Relaxed structures: Ba2PtAs2

In Ba2PtAs2, one As atom in 12 (3-fold site) was replaced by Si, P or Te. All runs used one cell of 30 atoms, in which the atoms and the lattice relaxed.

Ba2PtAs2 (C2/m), relaxed in HSE06:
{"group": "C2/m", "cell": {"a": 12.153, "b": 4.286, "c": 11.685, "beta": 108.51}, "sites": [["As", "4i", 0.0421, 0, 0.9127], ["As", "4i", 0.1529, 0.5, 0.6496], ["Ba", "4i", 0.0824, 0, 0.3981], ["Ba", "4i", 0.1963, 0.5, 0.1375], ["Pt", "4i", 0.071, 0.5, 0.8179]]}

Ba2PtAs2 (C2/m), relaxed in HSEsol:
{"group": "C2/m", "cell": {"a": 12.018, "b": 4.24, "c": 11.56, "beta": 108.5}, "sites": [["As", "4i", 0.0426, 0, 0.913], ["As", "4i", 0.1532, 0.5, 0.6489], ["Ba", "4i", 0.0823, 0, 0.3988], ["Ba", "4i", 0.196, 0.5, 0.1378], ["Pt", "4i", 0.0712, 0.5, 0.818]]}

Si substituting for As (3-fold site) in Ba2PtAs2 (C2/m), 1 in 12, relaxed in r2SCAN:
30
Lattice="6.0812 -6.4587 0.009 -6.0812 -6.4587 -0.009 3.7403 0 -11.0431" pbc="T T T"
As 9.134 -6.459 -10.129
As 2.928 -8.628 -10.032
As 2.928 -4.29 -10.032
Ba 5.642 -6.459 -9.555
Ba -0.435 -8.653 -9.493
Ba -0.435 -4.265 -9.493
Pt 2.218 -10.812 -9.059
Pt 2.218 -2.105 -9.059
Pt 2.191 -6.459 -9.032
As 0.576 -10.782 -7.179
As 0.552 -6.459 -7.154
As 0.576 -2.135 -7.179
Ba -2.831 -6.459 -6.654
Ba 3.256 -8.607 -6.627
Ba 3.256 -4.31 -6.627
Ba 0.476 -8.605 -4.418
Ba 6.577 -6.459 -4.441
Ba 0.476 -4.313 -4.418
As 3.135 -10.774 -3.852
As 3.217 -6.459 -3.868
As 3.135 -2.143 -3.852
Pt 1.559 -6.459 -2.014
Pt 1.488 -10.908 -1.925
Pt 1.488 -2.009 -1.925
Ba 4.165 -8.666 -1.526
Ba -1.848 -6.459 -1.519
Ba 4.165 -4.251 -1.526
As 0.81 -8.647 -1.018
Si -5.323 -6.459 -1.022
As 0.81 -4.27 -1.018

Si substituting for As (3-fold site) in Ba2PtAs2 (C2/m), 1 in 12, relaxed in PBEsol:
30
Lattice="5.9993 -6.4001 -0.0115 -5.9993 -6.4001 0.0115 3.7269 0 -10.8929" pbc="T T T"
As 9.046 -6.4 -9.99
As 2.957 -8.548 -9.872
As 2.957 -4.252 -9.872
Ba -0.392 -8.565 -9.353
Ba 5.608 -6.4 -9.428
Ba -0.392 -4.235 -9.353
Pt 2.211 -10.706 -8.934
Pt 2.192 -6.4 -8.92
Pt 2.211 -2.094 -8.934
As 0.59 -10.682 -7.06
As 0.59 -2.118 -7.06
As 0.573 -6.4 -7.041
Ba 3.234 -8.527 -6.528
Ba -2.774 -6.4 -6.543
Ba 3.234 -4.273 -6.528
Ba 0.484 -8.523 -4.364
Ba 6.502 -6.4 -4.397
Ba 0.484 -4.278 -4.364
As 3.109 -10.679 -3.822
As 3.182 -6.4 -3.829
As 3.109 -2.121 -3.822
Pt 1.541 -6.4 -1.976
Pt 1.484 -10.784 -1.912
Pt 1.484 -2.016 -1.912
Ba 4.11 -8.58 -1.52
Ba -1.835 -6.4 -1.492
Ba 4.11 -4.22 -1.52
As 0.773 -8.566 -1.022
Si -5.254 -6.4 -1.004
As 0.773 -4.234 -1.022

Si substituting for As (3-fold site) in Ba2PtAs2 (C2/m), 1 in 12, relaxed in HSE06:
30
Lattice="6.0733 -6.4327 0.0109 -6.0733 -6.4327 -0.0109 3.732 0 -11.0456" pbc="T T T"
As 9.128 -6.433 -10.135
As 2.927 -8.596 -10.045
As 2.927 -4.269 -10.045
Ba 5.629 -6.433 -9.557
Ba -0.43 -8.627 -9.495
Ba -0.43 -4.238 -9.495
Pt 2.217 -10.775 -9.068
Pt 2.217 -2.09 -9.068
Pt 2.186 -6.433 -9.043
As 0.591 -10.742 -7.188
As 0.564 -6.433 -7.166
As 0.591 -2.124 -7.188
Ba -2.825 -6.433 -6.659
Ba 3.254 -8.574 -6.637
Ba 3.254 -4.292 -6.637
Ba 0.474 -8.568 -4.412
Ba 6.562 -6.433 -4.441
Ba 0.474 -4.298 -4.412
As 3.202 -6.433 -3.856
As 3.113 -10.736 -3.843
As 3.113 -2.13 -3.843
Pt 1.554 -6.433 -2.004
Pt 1.481 -10.866 -1.923
Pt 1.481 -1.999 -1.923
Ba 4.15 -8.639 -1.526
Ba -1.844 -6.433 -1.518
Ba 4.15 -4.227 -1.526
As 0.8 -8.617 -1.007
Si -5.329 -6.433 -1.017
As 0.8 -4.248 -1.007

P substituting for As (3-fold site) in Ba2PtAs2 (C2/m), 1 in 12, relaxed in r2SCAN:
30
Lattice="6.073 -6.4348 0.0199 -6.073 -6.4348 -0.0199 3.7154 0 -11.044" pbc="T T T"
As 2.898 -8.585 -10.059
As 9.035 -6.435 -10.102
As 2.898 -4.284 -10.059
Ba -0.47 -8.581 -9.537
Ba 5.601 -6.435 -9.532
Ba -0.47 -4.288 -9.537
Pt 2.19 -10.752 -9.058
Pt 2.19 -2.118 -9.058
Pt 2.174 -6.435 -9.03
As 0.552 -10.731 -7.184
As 0.534 -6.435 -7.163
As 0.552 -2.139 -7.184
Ba -2.843 -6.435 -6.657
Ba 3.236 -8.583 -6.638
Ba 3.236 -4.286 -6.638
Ba 0.471 -8.595 -4.407
Ba 6.558 -6.435 -4.388
Ba 0.471 -4.275 -4.407
As 3.179 -6.435 -3.88
As 3.139 -10.713 -3.844
As 3.139 -2.156 -3.844
Pt 1.553 -6.435 -2.018
Pt 1.499 -10.848 -1.933
Pt 1.499 -2.022 -1.933
Ba 4.192 -8.589 -1.511
Ba -1.87 -6.435 -1.525
Ba 4.192 -4.281 -1.511
As 0.83 -8.6 -1.003
P -5.266 -6.435 -1.016
As 0.83 -4.269 -1.003

P substituting for As (3-fold site) in Ba2PtAs2 (C2/m), 1 in 12, relaxed in PBEsol:
30
Lattice="5.9894 -6.3819 -0.0003 -5.9894 -6.3819 0.0003 3.7005 0 -10.8881" pbc="T T T"
As 8.982 -6.382 -9.953
As 2.94 -8.515 -9.884
As 2.94 -4.249 -9.884
Ba -0.42 -8.51 -9.386
Ba 5.568 -6.382 -9.403
Ba -0.42 -4.253 -9.386
Pt 2.182 -10.661 -8.939
Pt 2.167 -6.382 -8.915
Pt 2.182 -2.103 -8.939
As 0.571 -10.643 -7.063
As 0.571 -2.121 -7.063
As 0.552 -6.382 -7.045
Ba 3.214 -8.511 -6.533
Ba -2.784 -6.382 -6.537
Ba 3.214 -4.253 -6.533
Ba 0.477 -8.521 -4.355
Ba 0.477 -4.243 -4.355
Ba 6.484 -6.382 -4.347
As 3.106 -10.626 -3.806
As 3.144 -6.382 -3.846
As 3.106 -2.138 -3.806
Pt 1.542 -6.382 -1.976
Pt 1.491 -10.747 -1.898
Pt 1.491 -2.016 -1.898
Ba 4.129 -8.513 -1.507
Ba -1.853 -6.382 -1.498
Ba 4.129 -4.251 -1.507
As 0.778 -8.53 -1.024
P -5.23 -6.382 -1.014
As 0.778 -4.234 -1.024

P substituting for As (3-fold site) in Ba2PtAs2 (C2/m), 1 in 12, relaxed in HSE06:
30
Lattice="6.0673 -6.4077 0.0251 -6.0673 -6.4077 -0.0251 3.7024 0 -11.0383" pbc="T T T"
As 2.898 -8.551 -10.062
As 9.032 -6.408 -10.105
As 2.898 -4.264 -10.062
Ba -0.468 -8.549 -9.534
Ba 5.59 -6.408 -9.523
Ba -0.468 -4.267 -9.534
Pt 2.186 -10.711 -9.067
Pt 2.186 -2.104 -9.067
Pt 2.169 -6.408 -9.035
As 0.565 -10.687 -7.189
As 0.544 -6.408 -7.169
As 0.565 -2.129 -7.189
Ba -2.845 -6.408 -6.664
Ba 3.23 -8.549 -6.641
Ba 3.23 -4.266 -6.641
Ba 0.465 -8.559 -4.399
Ba 6.541 -6.408 -4.377
Ba 0.465 -4.256 -4.399
As 3.154 -6.408 -3.87
As 3.117 -10.674 -3.831
As 3.117 -2.141 -3.831
Pt 1.544 -6.408 -2.006
Pt 1.493 -10.801 -1.927
Pt 1.493 -2.015 -1.927
Ba 4.178 -8.555 -1.508
Ba -1.872 -6.408 -1.522
Ba 4.178 -4.26 -1.508
As 0.817 -8.567 -0.991
P -5.281 -6.408 -1.005
As 0.817 -4.248 -0.991

Te substituting for As (3-fold site) in Ba2PtAs2 (C2/m), 1 in 12, relaxed in r2SCAN:
30
Lattice="6.1031 -6.4955 -0.0167 -6.1031 -6.4955 0.0167 3.7997 0 -11.1706" pbc="T T T"
As 2.861 -8.654 -10.219
As 2.861 -4.337 -10.219
As 8.874 -6.496 -10.071
Ba -0.456 -8.706 -9.581
Ba 5.592 -6.496 -9.642
Ba -0.456 -4.285 -9.581
Pt 2.216 -10.806 -9.067
Pt 2.22 -6.496 -9.128
Pt 2.216 -2.185 -9.067
As 0.586 -6.496 -7.255
As 0.569 -10.844 -7.222
As 0.569 -2.147 -7.222
Ba 3.275 -8.646 -6.739
Ba -2.787 -6.496 -6.692
Ba 3.275 -4.345 -6.739
Ba 6.616 -6.496 -4.516
Ba 0.529 -8.641 -4.448
Ba 0.529 -4.35 -4.448
As 3.269 -10.841 -3.969
As 3.269 -2.15 -3.969
As 3.238 -6.496 -3.914
Pt 1.638 -10.706 -2.141
Pt 1.579 -6.496 -2.068
Pt 1.638 -2.285 -2.141
Ba 4.243 -8.676 -1.531
Ba -1.798 -6.496 -1.546
Ba 4.243 -4.315 -1.531
As 0.908 -8.639 -0.955
Te -5.231 -6.496 -0.983
As 0.908 -4.353 -0.955

Te substituting for As (3-fold site) in Ba2PtAs2 (C2/m), 1 in 12, relaxed in PBEsol:
30
Lattice="6.0123 -6.4397 -0.0335 -6.0123 -6.4397 0.0335 3.7744 0 -11.012" pbc="T T T"
As 2.848 -8.583 -10.081
As 2.848 -4.297 -10.081
As 8.769 -6.44 -9.962
Ba 5.543 -6.44 -9.498
Ba -0.421 -8.628 -9.421
Ba -0.421 -4.251 -9.421
Pt 2.222 -6.44 -9.011
Pt 2.212 -10.704 -8.942
Pt 2.212 -2.175 -8.942
As 0.583 -10.757 -7.097
As 0.604 -6.44 -7.135
As 0.583 -2.123 -7.097
Ba 3.244 -8.569 -6.64
Ba -2.73 -6.44 -6.581
Ba 3.244 -4.31 -6.64
Ba 6.531 -6.44 -4.466
Ba 0.537 -8.565 -4.388
Ba 0.537 -4.314 -4.388
As 3.23 -10.755 -3.933
As 3.194 -6.44 -3.876
As 3.23 -2.124 -3.933
Pt 1.617 -10.616 -2.105
Pt 1.617 -2.264 -2.105
Pt 1.553 -6.44 -2.022
Ba 4.184 -8.597 -1.536
Ba -1.772 -6.44 -1.528
Ba 4.184 -4.282 -1.536
As 0.891 -8.567 -0.936
Te -5.15 -6.44 -0.943
As 0.891 -4.313 -0.936

Te substituting for As (3-fold site) in Ba2PtAs2 (C2/m), 1 in 12, relaxed in HSE06:
30
Lattice="6.0919 -6.4771 -0.0066 -6.0919 -6.4771 0.0066 3.7743 0 -11.1605" pbc="T T T"
As 2.869 -8.624 -10.213
As 2.869 -4.33 -10.213
As 8.87 -6.477 -10.059
Ba -0.456 -8.686 -9.585
Ba 5.578 -6.477 -9.638
Ba -0.456 -4.268 -9.585
Pt 2.206 -10.774 -9.081
Pt 2.196 -6.477 -9.125
Pt 2.206 -2.181 -9.081
As 0.583 -6.477 -7.257
As 0.578 -10.815 -7.231
As 0.578 -2.139 -7.231
Ba 3.264 -8.623 -6.741
Ba -2.791 -6.477 -6.7
Ba 3.264 -4.331 -6.741
Ba 6.597 -6.477 -4.496
Ba 0.514 -8.622 -4.437
Ba 0.514 -4.333 -4.437
As 3.234 -10.804 -3.948
As 3.214 -6.477 -3.899
As 3.234 -2.15 -3.948
Pt 1.615 -10.692 -2.112
Pt 1.576 -6.477 -2.06
Pt 1.615 -2.263 -2.112
Ba 4.219 -8.659 -1.518
Ba -1.806 -6.477 -1.546
Ba 4.219 -4.295 -1.518
As 0.879 -8.61 -0.957
Te -5.246 -6.477 -0.978
As 0.879 -4.344 -0.957

Te substituting for As (3-fold site) in Ba2PtAs2 (C2/m), 1 in 12, relaxed in HSEsol:
30
Lattice="6.0217 -6.4089 -0.0057 -6.0217 -6.4089 0.0057 3.7293 0 -11.0321" pbc="T T T"
As 2.828 -8.533 -10.105
As 2.828 -4.285 -10.105
As 8.764 -6.409 -9.953
Ba -0.456 -8.593 -9.471
Ba 5.512 -6.409 -9.519
Ba -0.456 -4.224 -9.471
Pt 2.181 -10.658 -8.979
Pt 2.171 -6.409 -9.022
Pt 2.181 -2.16 -8.979
As 0.571 -6.409 -7.167
As 0.566 -10.699 -7.141
As 0.566 -2.118 -7.141
Ba 3.223 -8.532 -6.654
Ba 3.223 -4.286 -6.654
Ba -2.766 -6.409 -6.617
Ba 6.523 -6.409 -4.45
Ba 0.511 -8.53 -4.395
Ba 0.511 -4.287 -4.395
As 3.198 -10.689 -3.91
As 3.183 -6.409 -3.861
As 3.198 -2.129 -3.91
Pt 1.595 -10.579 -2.083
Pt 1.595 -2.239 -2.083
Pt 1.559 -6.409 -2.034
Ba 4.174 -8.567 -1.504
Ba -1.784 -6.409 -1.535
Ba 4.174 -4.251 -1.504
Te -5.182 -6.409 -0.963
As 0.874 -8.518 -0.935
As 0.874 -4.3 -0.935
